Relaxed structures: SrAu4Sb

One point defect at a time was put into SrAu4Sb: Sb vacancy; B interstitial. The perfect cell has 24 atoms. Its lattice was held, and the atoms relaxed.

SrAu4Sb (F-43m), relaxed in r2SCAN (VASP):
{"group": "F-43m", "cell": {"a": 8.045}, "sites": [["Au", "16e", 0.1251, 0.1251, 0.6251], ["Sb", "4c", 0.25, 0.25, 0.25], ["Sr", "4a", 0, 0, 0]]}

A neutral Sb vacancy in SrAu4Sb (F-43m), 24-atom cell, relaxed in r2SCAN (VASP):
{"group": "P-43m", "cell": {"a": 8.045}, "sites": [["Au", "4e", 0.1246, 0.1246, 0.8754], ["Au", "12i", 0.1265, 0.3753, 0.6247], ["Sb", "3d", 0, 0, 0.5], ["Sr", "4e", 0.2585, 0.2585, 0.2585]]}

A neutral Sb vacancy in SrAu4Sb (F-43m), 24-atom cell, relaxed in PBEsol (VASP):
{"group": "P-43m", "cell": {"a": 7.952}, "sites": [["Au", "4e", 0.1245, 0.1245, 0.8755], ["Au", "12i", 0.1248, 0.3744, 0.6256], ["Sb", "3d", 0, 0, 0.5], ["Sr", "4e", 0.2591, 0.2591, 0.2591]]}

A neutral B interstitial in SrAu4Sb (F-43m), 24-atom cell, relaxed in r2SCAN (VASP):
25
Lattice="-8.0455 0 0 0 0 8.0455 0 8.0455 0" pbc="T T T"
Sr -7.937 0.108 0.172
Au -1.034 4.986 0.988
Au -3.06 7.011 0.988
Au -5.011 1.003 1.067
Au -7.043 3.035 1.067
Sb -2.291 2.094 2.161
Sb -5.952 5.754 2.161
Au -0.985 7.06 2.949
Au -2.991 5.055 2.957
Au -7.041 1.005 3.101
Au -5.049 2.996 3.056
Sr -0.14 3.991 4.055
Sr -4.054 7.905 4.055
Au -1.034 0.925 5.05
Au -7.121 7.011 5.05
Au -2.992 2.892 5.117
B -3.01 5.036 5.101
Au -5.154 5.053 5.117
Sb -5.948 2.098 5.817
Sb -1.753 6.293 6.357
Au -3.06 0.924 7.075
Au -0.987 2.885 7.123
Au -7.121 4.986 7.075
Au -5.16 7.059 7.123
Sr -4.054 3.991 7.968

A neutral B interstitial in SrAu4Sb (F-43m), 24-atom cell, relaxed in PBEsol (VASP):
25
Lattice="-7.9523 0 0 0 0 7.9523 0 7.9523 0" pbc="T T T"
Sr -7.849 0.103 0.166
Au -1.018 4.926 0.993
Au -3.026 6.935 0.993
Au -4.953 0.999 1.062
Au -6.953 2.999 1.062
Sb -2.155 2.003 2.065
Sb -5.95 5.798 2.065
Au -2.98 4.972 2.915
Au -0.985 6.967 2.936
Au -4.987 2.966 3.03
Au -6.954 0.999 3.06
Sr -0.128 3.947 4.01
Sr -4.005 7.824 4.01
Au -1.017 0.93 4.989
Au -2.98 2.853 5.036
Au -5.1 4.973 5.036
B -2.973 4.979 5.041
Au -7.022 6.935 4.989
Sb -5.95 2.002 5.861
Sb -1.72 6.232 6.295
Au -3.026 0.93 6.997
Au -0.985 2.872 7.031
Au -7.023 4.927 6.997
Au -5.08 6.968 7.031
Sr -4.006 3.947 7.887
